Relaxed structures: RuIr

In RuIr, every Ir atom was replaced by Cu or Ag. Each began in the structure of RuIr, and the atoms and the lattice relaxed within its symmetry.

RuIr (P4/mmm), relaxed in SCAN (VASP):
{"group": "P4/mmm", "cell": {"a": 2.664, "c": 3.79}, "sites": [["Ir", "1a", 0, 0, 0], ["Ru", "1d", 0.5, 0.5, 0.5]]}

RuCu (P4/mmm), relaxed in PBEsol (Quantum ESPRESSO):
{"group": "P4/mmm", "cell": {"a": 2.536, "c": 3.897}, "sites": [["Cu", "1a", 0, 0, 0], ["Ru", "1d", 0.5, 0.5, 0.5]]}

RuCu (P4/mmm), relaxed in LDA (VASP):
{"group": "P4/mmm", "cell": {"a": 2.511, "c": 3.894}, "sites": [["Cu", "1a", 0, 0, 0], ["Ru", "1d", 0.5, 0.5, 0.5]]}

RuAg (P4/mmm), unstable to distortion according to a learned potential, relaxed in PBEsol (Quantum ESPRESSO):
{"group": "P4/mmm", "cell": {"a": 2.621, "c": 4.354}, "sites": [["Ag", "1a", 0, 0, 0], ["Ru", "1d", 0.5, 0.5, 0.5]]}

RuAg (P4/mmm), unstable to distortion according to a learned potential, relaxed in LDA (VASP):
{"group": "P4/mmm", "cell": {"a": 2.597, "c": 4.318}, "sites": [["Ag", "1a", 0, 0, 0], ["Ru", "1d", 0.5, 0.5, 0.5]]}

RuCu (P4/mmm), held on the lattice of RuIr, spin-polarized, relaxed in PBEsol (Quantum ESPRESSO):
{"group": "P4/mmm", "cell": {"a": 2.68, "c": 3.804}, "sites": [["Cu", "1a", 0, 0, 0], ["Ru", "1d", 0.5, 0.5, 0.5]]}

RuCu (P4/mmm), held on the lattice of RuIr, spin-polarized, relaxed in LDA (VASP):
{"group": "P4/mmm", "cell": {"a": 2.671, "c": 3.791}, "sites": [["Cu", "1a", 0, 0, 0], ["Ru", "1d", 0.5, 0.5, 0.5]]}
